Orthorhombic HfTi2Ta3N6 from first principles

HfTi2Ta3N6 was modelled from HfTi2Nb3N6 (Pmm2; itself made from TiN by substitution) by replacing Nb by Ta.

The geometry is from PBE (420 eV cutoff) under symmetry constraints. Values from the machine-learned potential PET-OMAD-S and r2SCAN follow a separate relaxation.

Computing times, on virtual CPUs of a shared Intel Xeon (Granite Rapids) server
Method | k-points | One run
PBE | 10×7×3 | 2.3 min on 1 CPU
r2SCAN | 10×7×3 | 1.8 min on 1 CPU
PET-OMAD-S | n/a | under 1 s on 1 CPU
One run is the wall time to compute the 12-atom cell from scratch, at fixed geometry with those k-points, plus any analysis of its bands, orbitals and charges, which differs between methods.

The density of states is a broadened average over interpolated bands, and can be 20% or more from the value at the Fermi level itself. The k-mesh alone can make changes of about 3% in the density of states, so its trend here is hardly resolved.

The crystal is orthorhombic (Pmm2). Its primitive cell in fractional coordinates:
a, b, c = 3.103, 4.378, 9.351 Å; α, β, γ = 90°, 90°, 90°
N 0 0.5 0.9989
N 0.5 0 0.1797
N 0 0.5 0.3316
N 0.5 0 0.4973
N 0 0.5 0.6632
N 0.5 0 0.8311
Ti 0 0 0.3398
Ti 0 0 0.6546
Ta 0 0 0.0101
Ta 0.5 0.5 0.1655
Ta 0.5 0.5 0.4987
Hf 0.5 0.5 0.8295

At 0 K, PET-OMAD-S finds it unstable, with imaginary vibration at the zone centre (down to 59i cm⁻¹).

Method | Formation energy (eV/atom) | Volume per atom (Å³) | Density of states within 0.4 eV of E_F (states/eV per atom)
PBE | −1.285 | 10.59 | 0.42
PET-OMAD-S | −1.544 | 10.28 | n/a
r2SCAN | −1.473 | 10.45 | 0.39

It has no band gap in PBE, and the states at the Fermi level are mainly Ti d and Ta d.